ZrCrNi2B2 (P-62m)

The starting structure is that of TiCrIr2B2 (P-62m), with Ir replaced by Ni, and Ti replaced by Zr.

VASP relaxed the atoms and the lattice in PBE, with PBE PAW potentials (B, Cr_pv, Ni_pv, Zr_sv), a 520 eV cutoff, Gaussian smearing of 0.1 eV and 4×4×8 k-points along the computed cell's own vectors. The spins are collinear and spin–orbit coupling is left out, so no moment has an orbital part. An atom's moment is the part within a sphere round it, so the atoms' moments needn't add up to the cell's. In a test, such moments on V to Ni lay typically 0.2 to 0.4 μB from measured ordered moments.

Computing times, on virtual CPUs of a shared Intel Xeon server
Method | k-points | Work | Runs | Total CPU time
PBE (VASP) | 4×4×8 | 1 cell of 18 atoms, relaxed | 4 | 3.5 h
A total includes any relaxation, mostly from another method's geometry, and further runs for band edges, spin states, other properties or references, whose cells and meshes can differ.

The PBE formation energy is against the pure elements, each relaxed by the same method, and has no fitted corrections. In a test on known compounds, such values lay typically 0.05 eV per atom from measured enthalpies, and over 0.18 in one case of ten. It doesn't show whether the crystal is stable against other compounds.

The crystal is hexagonal (P-62m). Its 18-atom cell in POSCAR format:
ZrCrNi2B2
1.0
8.4132 0 0
-4.2066 7.286 0
0 0 3.1771
B Cr Ni Zr
6 3 6 3
Direct
0 0 0.5
0 0.2046 0.5
0.2046 0 0.5
0.7954 0.7954 0.5
0.6667 0.3333 0
0.3333 0.6667 0
0.8195 0 0
0.1805 0.1805 0
0 0.8195 0
0.7239 0.1908 0.5
0.4669 0.2761 0.5
0.8092 0.5331 0.5
0.2761 0.4669 0.5
0.5331 0.8092 0.5
0.1908 0.7239 0.5
0 0.4268 0
0.4268 0 0
0.5732 0.5732 0

Spin moments in μB, in the same order of atoms:
PBE: −0.06 −0.05 −0.05 −0.05 0.00 0.00 1.21 1.21 1.21 0.03 0.03 0.03 0.03 0.03 0.03 −0.01 −0.01 −0.01

Property | Method and value
Net spin moment of the 18-atom cell | PBE gives 3.59 μB
Formation energy | PBE gives −0.431 eV/atom
Volume | PBE gives 10.82 Å³ per atom

In PBE the state given has parallel spins, and no gap or one of under 0.1 eV. Its spins started with sizes of 3 μB on Cr and 1.5 μB on Ni. The crystal was first relaxed from a start with parallel spins, and one other pattern of signs was then tried at that geometry. That ended with much the same moments as the first. An order that wasn't tried may lie lower. The relaxation kept the symmetry of the atoms and their starting spins. Any distortions of under 0.02 Å were then averaged out.